Relaxed structures: NbSiC2

In NbSiC2, one Nb atom in 9 (site 2 of 3) was replaced by V, Y or Zr. All runs used one cell of 36 atoms, in which the atoms and the lattice relaxed.

NbSiC2 (P3m1), relaxed in PBEsol (VASP):
{"group": "P3m1", "cell": {"a": 3.207, "c": 16.356}, "sites": [["C", "1a", 0, 0, 0.394], ["C", "1a", 0, 0, 0.8774], ["C", "1b", "1/3", "2/3", 0.2136], ["C", "1b", "1/3", "2/3", 0.5444], ["C", "1c", "2/3", "1/3", 0.0246], ["C", "1c", "2/3", "1/3", 0.6966], ["Nb", "1b", "1/3", "2/3", 0.3389], ["Nb", "1c", "2/3", "1/3", 0.1602], ["Nb", "1c", "2/3", "1/3", 0.8274], ["Si", "1a", 0, 0, 0.5085], ["Si", "1a", 0, 0, 0.9982], ["Si", "1b", "1/3", "2/3", 0.6623]]}

NbSiC2 (P3m1), relaxed in r2SCAN (VASP):
{"group": "P3m1", "cell": {"a": 3.223, "c": 16.389}, "sites": [["C", "1a", 0, 0, 0.1229], ["C", "1a", 0, 0, 0.6055], ["C", "1b", "1/3", "2/3", 0.4555], ["C", "1b", "1/3", "2/3", 0.7864], ["C", "1c", "2/3", "1/3", 0.3038], ["C", "1c", "2/3", "1/3", 0.9759], ["Nb", "1b", "1/3", "2/3", 0.6606], ["Nb", "1c", "2/3", "1/3", 0.1723], ["Nb", "1c", "2/3", "1/3", 0.8391], ["Si", "1a", 0, 0, 0.0023], ["Si", "1a", 0, 0, 0.4915], ["Si", "1b", "1/3", "2/3", 0.3381]]}

V substituting for Nb (site 2 of 3) in NbSiC2 (P3m1), 1 in 9, relaxed in PBEsol (VASP):
{"group": "P31m", "cell": {"a": 5.531, "c": 16.278}, "sites": [["C", "1a", 0, 0, 0.4563], ["C", "1a", 0, 0, 0.7735], ["C", "2b", "1/3", "2/3", 0.4582], ["C", "2b", "1/3", "2/3", 0.7874], ["C", "3c", 0, 0.3336, 0.3045], ["C", "3c", 0, 0.3342, 0.9738], ["C", "3c", 0, 0.6672, 0.122], ["C", "3c", 0, 0.6779, 0.609], ["Nb", "2b", "1/3", "2/3", 0.6612], ["Nb", "3c", 0, 0.324, 0.8376], ["Nb", "3c", 0, 0.3344, 0.173], ["Si", "1a", 0, 0, 0.3389], ["Si", "2b", "1/3", "2/3", 0.3392], ["Si", "3c", 0, 0.6675, 0.0005], ["Si", "3c", 0, 0.669, 0.4938], ["V", "1a", 0, 0, 0.6583]]}

V substituting for Nb (site 2 of 3) in NbSiC2 (P3m1), 1 in 9, relaxed in r2SCAN (VASP):
{"group": "P31m", "cell": {"a": 5.559, "c": 16.305}, "sites": [["C", "1a", 0, 0, 0.2257], ["C", "1a", 0, 0, 0.5439], ["C", "2b", "1/3", "2/3", 0.2129], ["C", "2b", "1/3", "2/3", 0.5418], ["C", "3c", 0, 0.3216, 0.3915], ["C", "3c", 0, 0.3316, 0.8776], ["C", "3c", 0, 0.6658, 0.0256], ["C", "3c", 0, 0.6666, 0.6951], ["Nb", "2b", "1/3", "2/3", 0.3398], ["Nb", "3c", 0, 0.6641, 0.8275], ["Nb", "3c", 0, 0.675, 0.1631], ["Si", "1a", 0, 0, 0.6608], ["Si", "2b", "1/3", "2/3", 0.6606], ["Si", "3c", 0, 0.3306, 0.5062], ["Si", "3c", 0, 0.3323, 0.9991], ["V", "1a", 0, 0, 0.3412]]}

Y substituting for Nb (site 2 of 3) in NbSiC2 (P3m1), 1 in 9, relaxed in PBEsol (VASP):
{"group": "P31m", "cell": {"a": 5.598, "c": 16.349}, "sites": [["C", "1a", 0, 0, 0.2142], ["C", "1a", 0, 0, 0.5347], ["C", "2b", "1/3", "2/3", 0.2032], ["C", "2b", "1/3", "2/3", 0.5499], ["C", "3c", 0, 0.3339, 0.8768], ["C", "3c", 0, 0.4072, 0.3974], ["C", "3c", 0, 0.6675, 0.0235], ["C", "3c", 0, 0.6706, 0.6966], ["Nb", "2b", "1/3", "2/3", 0.332], ["Nb", "3c", 0, 0.6679, 0.828], ["Nb", "3c", 0, 0.674, 0.1592], ["Si", "1a", 0, 0, 0.6599], ["Si", "2b", "1/3", "2/3", 0.6657], ["Si", "3c", 0, 0.3339, 0.9963], ["Si", "3c", 0, 0.3517, 0.5104], ["Y", "1a", 0, 0, 0.3638]]}

Y substituting for Nb (site 2 of 3) in NbSiC2 (P3m1), 1 in 9, relaxed in r2SCAN (VASP):
{"group": "P31m", "cell": {"a": 5.631, "c": 16.387}, "sites": [["C", "1a", 0, 0, 0.2116], ["C", "1a", 0, 0, 0.5361], ["C", "2b", "1/3", "2/3", 0.2052], ["C", "2b", "1/3", "2/3", 0.5497], ["C", "3c", 0, 0.3338, 0.8764], ["C", "3c", 0, 0.4004, 0.3978], ["C", "3c", 0, 0.6672, 0.0227], ["C", "3c", 0, 0.6702, 0.6965], ["Nb", "2b", "1/3", "2/3", 0.3344], ["Nb", "3c", 0, 0.6678, 0.8284], ["Nb", "3c", 0, 0.6718, 0.1595], ["Si", "1a", 0, 0, 0.6601], ["Si", "2b", "1/3", "2/3", 0.6651], ["Si", "3c", 0, 0.3337, 0.9956], ["Si", "3c", 0, 0.3507, 0.5103], ["Y", "1a", 0, 0, 0.3603]]}

Zr substituting for Nb (site 2 of 3) in NbSiC2 (P3m1), 1 in 9, relaxed in PBEsol (VASP):
{"group": "P31m", "cell": {"a": 5.585, "c": 16.33}, "sites": [["C", "1a", 0, 0, 0.4571], ["C", "1a", 0, 0, 0.794], ["C", "2b", "1/3", "2/3", 0.4538], ["C", "2b", "1/3", "2/3", 0.7876], ["C", "3c", 0, 0.3326, 0.3029], ["C", "3c", 0, 0.3332, 0.976], ["C", "3c", 0, 0.6495, 0.6046], ["C", "3c", 0, 0.6655, 0.1229], ["Nb", "2b", "1/3", "2/3", 0.6613], ["Nb", "3c", 0, 0.3318, 0.172], ["Nb", "3c", 0, 0.3353, 0.8401], ["Si", "1a", 0, 0, 0.3377], ["Si", "2b", "1/3", "2/3", 0.3366], ["Si", "3c", 0, 0.6631, 0.4906], ["Si", "3c", 0, 0.6664, 0.0024], ["Zr", "1a", 0, 0, 0.6593]]}

Zr substituting for Nb (site 2 of 3) in NbSiC2 (P3m1), 1 in 9, relaxed in r2SCAN (VASP):
{"group": "P31m", "cell": {"a": 5.614, "c": 16.357}, "sites": [["C", "1a", 0, 0, 0.4571], ["C", "1a", 0, 0, 0.7935], ["C", "2b", "1/3", "2/3", 0.4538], ["C", "2b", "1/3", "2/3", 0.7878], ["C", "3c", 0, 0.3326, 0.3032], ["C", "3c", 0, 0.3334, 0.9765], ["C", "3c", 0, 0.6491, 0.6043], ["C", "3c", 0, 0.6656, 0.1232], ["Nb", "2b", "1/3", "2/3", 0.6607], ["Nb", "3c", 0, 0.3318, 0.1716], ["Nb", "3c", 0, 0.3345, 0.8394], ["Si", "1a", 0, 0, 0.3381], ["Si", "2b", "1/3", "2/3", 0.3369], ["Si", "3c", 0, 0.6628, 0.4907], ["Si", "3c", 0, 0.6664, 0.0031], ["Zr", "1a", 0, 0, 0.6584]]}
